Relaxed structures: Pb2YNbO6

Biaxial strain was applied to Pb2YNbO6 in the (001) plane. Positive strain is tensile. Indices refer to the conventional cell of the ordered crystal (C2/m). The atoms and the rest of the lattice relaxed, so that the only stress is the imposed one.

Pb2YNbO6 (C2/m), unstable to distortion according to a learned potential, relaxed in HSE06 (VASP):
{"group": "C2/m", "cell": {"a": 9.993, "b": 5.844, "c": 5.962, "beta": 124.84}, "sites": [["Nb", "2d", 0, 0.5, 0.5], ["O", "4i", 0.2305, 0.5, 0.8082], ["O", "8j", 0.0519, 0.2598, 0.3203], ["Pb", "4i", 0.2451, 0, 0.7167], ["Y", "2a", 0, 0, 0]]}

Pb2YNbO6 (C2/m), unstable to distortion according to a learned potential, relaxed in LDA (VASP):
{"group": "C2/m", "cell": {"a": 9.927, "b": 5.782, "c": 5.91, "beta": 125.02}, "sites": [["Nb", "2d", 0, 0.5, 0.5], ["O", "4i", 0.2333, 0.5, 0.8235], ["O", "8j", 0.0571, 0.2576, 0.3234], ["Pb", "4i", 0.2469, 0, 0.7222], ["Y", "2a", 0, 0, 0]]}

Pb2YNbO6 (C2/m), +0.8% biaxial strain in the (001) plane, relaxed in HSE06 (VASP):
{"group": "C2/m", "cell": {"a": 10.073, "b": 5.891, "c": 5.938, "beta": 125.24}, "sites": [["Nb", "2d", 0, 0.5, 0.5], ["O", "4i", 0.2312, 0.5, 0.8105], ["O", "8j", 0.0507, 0.2613, 0.3187], ["Pb", "4i", 0.2471, 0, 0.7202], ["Y", "2a", 0, 0, 0]]}

Pb2YNbO6 (C2/m), +0.8% biaxial strain in the (001) plane, relaxed in PBEsol (GPAW):
{"group": "C2/m", "cell": {"a": 10.043, "b": 5.865, "c": 5.91, "beta": 125.38}, "sites": [["Nb", "2d", 0, 0.5, 0.5], ["O", "4i", 0.2323, 0.5, 0.8176], ["O", "8j", 0.0522, 0.2606, 0.3197], ["Pb", "4i", 0.2479, 0, 0.7235], ["Y", "2a", 0, 0, 0]]}

Pb2YNbO6 (C2/m), +0.8% biaxial strain in the (001) plane, relaxed in r2SCAN (VASP):
{"group": "C2/m", "cell": {"a": 10.114, "b": 5.908, "c": 5.949, "beta": 125.36}, "sites": [["Nb", "2d", 0, 0.5, 0.5], ["O", "4i", 0.232, 0.5, 0.8148], ["O", "8j", 0.0514, 0.261, 0.3192], ["Pb", "4i", 0.2476, 0, 0.7232], ["Y", "2a", 0, 0, 0]]}

Pb2YNbO6 (C2/m), +1.6% biaxial strain in the (001) plane, relaxed in HSE06 (VASP):
{"group": "C2/m", "cell": {"a": 10.149, "b": 5.937, "c": 5.911, "beta": 125.6}, "sites": [["Nb", "2d", 0, 0.5, 0.5], ["O", "4i", 0.2318, 0.5, 0.6506], ["O", "8j", 0.0494, 0.2629, 0.7819], ["Pb", "4i", 0.2494, 0, 0.7742], ["Y", "2a", 0, 0, 0]]}

Pb2YNbO6 (C2/m), +1.6% biaxial strain in the (001) plane, relaxed in PBEsol (GPAW):
{"group": "C2/m", "cell": {"a": 10.084, "b": 5.912, "c": 5.887, "beta": 125.49}, "sites": [["Nb", "2d", 0, 0.5, 0.5], ["O", "4i", 0.2331, 0.5, 0.6464], ["O", "8j", 0.051, 0.2621, 0.784], ["Pb", "4i", 0.2499, 0, 0.7731], ["Y", "2a", 0, 0, 0]]}

Pb2YNbO6 (C2/m), +1.6% biaxial strain in the (001) plane, relaxed in r2SCAN (VASP):
{"group": "C2/m", "cell": {"a": 10.156, "b": 5.955, "c": 5.925, "beta": 125.47}, "sites": [["Nb", "2d", 0, 0.5, 0.5], ["O", "4i", 0.2327, 0.5, 0.6483], ["O", "8j", 0.0501, 0.2625, 0.7827], ["Pb", "4i", 0.2496, 0, 0.7725], ["Y", "2a", 0, 0, 0]]}

Pb2YNbO6 (C2/m), +2.4% biaxial strain in the (001) plane, relaxed in HSE06 (VASP):
{"group": "C2/m", "cell": {"a": 10.08, "b": 5.984, "c": 5.884, "beta": 124.8}, "sites": [["Nb", "2d", 0, 0.5, 0.5], ["O", "4i", 0.2326, 0.5, 0.6494], ["O", "8j", 0.0478, 0.2647, 0.7811], ["Pb", "4i", 0.248, 0.5, 0.2258], ["Y", "2a", 0, 0, 0]]}

Pb2YNbO6 (C2/m), +2.4% biaxial strain in the (001) plane, relaxed in PBEsol (GPAW):
{"group": "C2/m", "cell": {"a": 10.015, "b": 5.958, "c": 5.864, "beta": 124.71}, "sites": [["Nb", "2d", 0, 0.5, 0.5], ["O", "4i", 0.2338, 0.5, 0.6458], ["O", "8j", 0.0496, 0.2637, 0.7831], ["Pb", "4i", 0.2479, 0.5, 0.2261], ["Y", "2a", 0, 0, 0]]}

Pb2YNbO6 (C2/m), +2.4% biaxial strain in the (001) plane, relaxed in r2SCAN (VASP):
{"group": "C2/m", "cell": {"a": 10.089, "b": 6.002, "c": 5.902, "beta": 124.69}, "sites": [["Nb", "2d", 0, 0.5, 0.5], ["O", "4i", 0.2334, 0.5, 0.6475], ["O", "8j", 0.0486, 0.2642, 0.7818], ["Pb", "4i", 0.2483, 0.5, 0.2271], ["Y", "2a", 0, 0, 0]]}

Pb2YNbO6 (C2/m), +2.4% biaxial strain in the (001) plane, relaxed in LDA (VASP):
{"group": "C2/m", "cell": {"a": 9.966, "b": 5.92, "c": 5.849, "beta": 124.73}, "sites": [["Nb", "2d", 0, 0.5, 0.5], ["O", "4i", 0.2356, 0.5, 0.6421], ["O", "8j", 0.0538, 0.2618, 0.7882], ["Pb", "4i", 0.2478, 0.5, 0.224], ["Y", "2a", 0, 0, 0]]}

Pb2YNbO6 (C2/m), +2.4% biaxial strain in the (001) plane, other dimensions held, relaxed in HSE06 (VASP):
{"group": "C2/m", "cell": {"a": 10.232, "b": 5.984, "c": 6.01, "beta": 125.48}, "sites": [["Nb", "2d", 0, 0.5, 0.5], ["O", "4i", 0.2301, 0.5, 0.8031], ["O", "8j", 0.0496, 0.2623, 0.3178], ["Pb", "4i", 0.2476, 0, 0.7124], ["Y", "2a", 0, 0, 0]]}

Pb2YNbO6 (C2/m), +2.4% biaxial strain in the (001) plane, other dimensions held, relaxed in PBEsol (GPAW):
{"group": "C2/m", "cell": {"a": 10.203, "b": 5.958, "c": 5.98, "beta": 125.6}, "sites": [["Nb", "2d", 0, 0.5, 0.5], ["O", "4i", 0.2314, 0.5, 0.812], ["O", "8j", 0.0511, 0.2617, 0.3188], ["Pb", "4i", 0.2483, 0, 0.7177], ["Y", "2a", 0, 0, 0]]}

Pb2YNbO6 (C2/m), +2.4% biaxial strain in the (001) plane, other dimensions held, relaxed in r2SCAN (VASP):
{"group": "C2/m", "cell": {"a": 10.274, "b": 6.002, "c": 6.02, "beta": 125.59}, "sites": [["Nb", "2d", 0, 0.5, 0.5], ["O", "4i", 0.231, 0.5, 0.8091], ["O", "8j", 0.0503, 0.2621, 0.3184], ["Pb", "4i", 0.248, 0, 0.7172], ["Y", "2a", 0, 0, 0]]}
